Computed properties of PdAgSn2 (P3m1)

PdAgSn2 was derived from PdAgIn2 (P3m1; itself made from In by substitution) by replacing In by Sn.

How was it computed?
r2SCAN: meta-GGA DFT (our DFT code), gave the structure
PBEsol: plane-wave DFT (our DFT code), relaxed for itself

Computing times, on virtual CPUs of a shared Intel Xeon (Granite Rapids) server
Method | k-points | One run
r2SCAN (our DFT code) | 13×13×4 | 2 min on 1 CPU
r2SCAN (VASP) | 13×13×4 | not given
PBEsol (our DFT code) | 13×13×4 | 44 s on 1 CPU
r2SCAN (our DFT code, second run) | 13×13×4 | 75 s on 1 CPU
One run is the wall time to compute the 4-atom cell from scratch, at fixed geometry with those k-points, plus any analysis of its bands, orbitals and charges, which differs between methods.

A machine-learned potential finds that this structure, once disturbed, distorts and gains at least 97 meV per atom. The plasma energy is the unscreened one, from the bands' slopes on the Fermi surface, which was sampled on a fine grid of its own, and not on the k-mesh. It is not the plasmon's energy, which is shifted by transitions between bands. Among metals that have been measured, Drude fits to optical data mostly come within 10% of such values for simple and noble metals. They are up to about 40% lower for transition metals and their compounds, and lower still for strongly correlated ones. The mean over directions is a root mean square. The product ρλ of resistivity and mean free path follows from the Fermi surface alone, which was sampled on a fine grid of its own, and not on the k-mesh. It assumes one mean free path λ for all electrons, and gives neither ρ nor λ by itself. The smaller it is, the less resistivity a thin film's or wire's surfaces add. As a guide to real films it is rough: among metals that have been measured, fits to resistivity against thickness match it for some, and are larger for most, at times tenfold. The mean over directions is a harmonic one.

Where are the atoms?
The crystal is trigonal (P3m1). Its primitive cell in POSCAR format:
PdAgSn2
1.0
3.3845 0 0
-1.6923 2.9311 0
0 0 8.6962
Pd Ag Sn
1 1 2
Direct
0 0 0.5007
0.3333 0.6667 0.2711
0 0 0.0191
0.6667 0.3333 0.7091

What is known of its stability?
At 0 K, PBEsol finds it unstable against strain. In r2SCAN it is unstable against its elements.

What does the calculation predict?
Method | Formation energy (eV/atom) | Volume per atom (Å³) | Drude plasma energy (mean over directions), in eV | Resistivity times mean free path, ρλ (mean over directions), in 10⁻¹⁶ Ω m²
r2SCAN | 0.039 | 21.57 | 5.92 | 14.3
PBEsol | −0.055 | 20.72 | 6.01 | 12.8

It has no band gap in r2SCAN.